NaLiCo2O3 (P212121)

The starting structure is that of Na2Mn2O3 (P212121), with Mn replaced by Co, and the Na on one of its sites replaced by Li.

Method
VASP relaxed the atoms and the lattice in PBE+U, with PBE PAW potentials (Li_sv, O, Na_pv, Co), a 520 eV cutoff, Gaussian smearing of 0.05 eV, U = 3.32 eV on Co d and 4×4×3 k-points along the computed cell's own vectors. r2SCAN was run once at that geometry, with no U, from the same starting spins. The spins are collinear and spin–orbit coupling is left out, so no moment has an orbital part. An atom's moment is the part within a sphere round it, so the atoms' moments needn't add up to the cell's. In a test, such moments on V to Ni lay typically 0.2 to 0.4 μB from measured ordered moments. In a test, a search of spin orders like the one below ended with antiparallel spins for three in four known antiferromagnets, and with parallel ones for seven in eight ferromagnets.

Computing times, on virtual CPUs of a shared Intel Xeon server
Method | k-points | Work | Runs | Total CPU time
PBE+U (VASP) | 4×4×3 | 1 cell of 28 atoms, relaxed | 7 | 6.2 h
r2SCAN (VASP) | 4×4×3 | 1 cell of 28 atoms, fixed geometry | 1 | 97 min
A total includes any relaxation, mostly from another method's geometry, and further runs for band edges, spin states, other properties or references, whose cells and meshes can differ.

The PBE+U formation energy is against the pure elements, each relaxed by the same method but with no U on Co. It includes the fitted corrections of Wang et al. (2021) that the Materials Project uses: −0.687 eV for each O and −1.638 eV for each Co. In a test on known compounds, such values lay typically 0.05 eV per atom from measured enthalpies, and over 0.18 in one case of ten. It doesn't show whether the crystal is stable against other compounds.

Structure
The crystal is orthorhombic (P212121). Its 28-atom cell in POSCAR format:
NaLiCo2O3
1.0
6.1136 0 0
0 6.1447 0
0 0 8.7696
Li O Na Co
4 12 4 8
Direct
0.2358 0.2639 0.2252
0.2642 0.7361 0.7252
0.7358 0.2361 0.7748
0.7642 0.7639 0.2748
0.989 0.6765 0.8371
0.489 0.8235 0.1629
0.511 0.3235 0.3371
0.011 0.1765 0.6629
0.5038 0.4686 0.7189
0.9962 0.5314 0.2189
0.0038 0.0314 0.2811
0.7491 0.7514 0.5046
0.2509 0.2514 0.9954
0.2491 0.7486 0.4954
0.4962 0.9686 0.7811
0.7509 0.2486 0.0046
0.9996 0.469 0.5039
0.5004 0.531 0.0039
0.0004 0.969 0.9961
0.4996 0.031 0.4961
0.4994 0.5406 0.4934
0.5006 0.0406 0.0066
0.0006 0.4594 0.9934
0.9994 0.9594 0.5066
0.2167 0.7662 0.2675
0.7167 0.7338 0.7325
0.2833 0.2338 0.7675
0.7833 0.2662 0.2325

Spin moments in μB, in the same order of atoms:
PBE+U: 0.00 0.00 0.00 0.00 0.00 0.00 0.00 0.00 0.05 0.05 −0.05 −0.06 0.06 0.06 −0.05 −0.06 0.00 0.00 0.00 0.00 2.57 −2.57 2.57 −2.57 2.59 −2.59 2.59 −2.59
r2SCAN: 0.00 0.00 0.00 0.00 0.01 −0.01 0.01 −0.01 0.07 0.07 −0.07 −0.08 0.08 0.08 −0.07 −0.08 0.00 0.00 0.00 0.00 2.47 −2.47 2.47 −2.47 2.50 −2.50 2.50 −2.50

Results
Property | Method and value
Net spin moment of the 28-atom cell | PBE+U gives 0.00 μB, r2SCAN gives 0.00 μB
Formation energy | PBE+U gives −1.514 eV/atom
Volume | PBE+U gives 11.77 Å³ per atom

In PBE+U the state given has antiparallel spins that cancel, and a gap at the computed k-points. Its spins started with sizes of 4 μB on Co. The crystal was first relaxed from a start with parallel spins, and two other patterns of signs were then tried at that geometry. The lower lay 73 meV per atom of Co below the first state, so it was relaxed in its turn and is the one given. The first had parallel spins, with a net moment of 24.00 μB for this cell. An order that wasn't tried may lie lower. The relaxation kept the symmetry of the atoms and their starting spins. Any distortions of under 0.02 Å were then averaged out.